Relaxed structures: ZnSnN2

In ZnSnN2, one Zn atom in 7 was replaced by Cu, Ga or Ag. All runs used one cell of 28 atoms, in which the atoms and the lattice relaxed.

Cu substituting for Zn in ZnSnN2 (R3m), 1 in 7, spin-polarized, relaxed in PBEsol (VASP):
{"group": "R3", "cell": {"a": 8.926, "c": 16.406}, "sites": [["Cu", "3a", 0, 0, 0.909], ["N", "3a", 0, 0, 0.2672], ["N", "3a", 0, 0, 0.7758], ["N", "9b", 0.0467, 0.8102, 0.9334], ["N", "9b", 0.0476, 0.81, 0.4407], ["N", "9b", 0.1421, 0.4276, 0.268], ["N", "9b", 0.1429, 0.4286, 0.7737], ["Sn", "3a", 0, 0, 0.3907], ["Sn", "9b", 0.0477, 0.81, 0.0571], ["Sn", "9b", 0.1445, 0.4302, 0.3918], ["Zn", "9b", 0.0478, 0.8105, 0.5678], ["Zn", "9b", 0.1425, 0.428, 0.901]]}

Ga substituting for Zn in ZnSnN2 (R3m), 1 in 7, relaxed in PBEsol (VASP):
{"group": "R3", "cell": {"a": 8.973, "c": 16.349}, "sites": [["Ga", "3a", 0, 0, 0.7661], ["N", "3a", 0, 0, 0.3998], ["N", "3a", 0, 0, 0.8898], ["N", "9b", 0.0476, 0.2385, 0.5598], ["N", "9b", 0.0494, 0.238, 0.0658], ["N", "9b", 0.1416, 0.713, 0.894], ["N", "9b", 0.1499, 0.7122, 0.4002], ["Sn", "3a", 0, 0, 0.276], ["Sn", "9b", 0.0482, 0.2389, 0.9422], ["Sn", "9b", 0.1433, 0.714, 0.2748], ["Zn", "9b", 0.0467, 0.2378, 0.4324], ["Zn", "9b", 0.1446, 0.7156, 0.766]]}

Ag substituting for Zn in ZnSnN2 (R3m), 1 in 7, spin-polarized, relaxed in PBEsol (VASP):
{"group": "R3", "cell": {"a": 8.981, "c": 16.499}, "sites": [["Ag", "3a", 0, 0, 0.2431], ["N", "3a", 0, 0, 0.1005], ["N", "3a", 0, 0, 0.6001], ["N", "9b", 0.0492, 0.8119, 0.774], ["N", "9b", 0.0516, 0.791, 0.2696], ["N", "9b", 0.139, 0.4279, 0.5999], ["N", "9b", 0.1425, 0.4282, 0.1061], ["Sn", "3a", 0, 0, 0.7234], ["Sn", "9b", 0.0477, 0.8089, 0.3915], ["Sn", "9b", 0.1431, 0.4281, 0.7232], ["Zn", "9b", 0.0441, 0.8118, 0.9004], ["Zn", "9b", 0.1424, 0.4315, 0.2336]]}
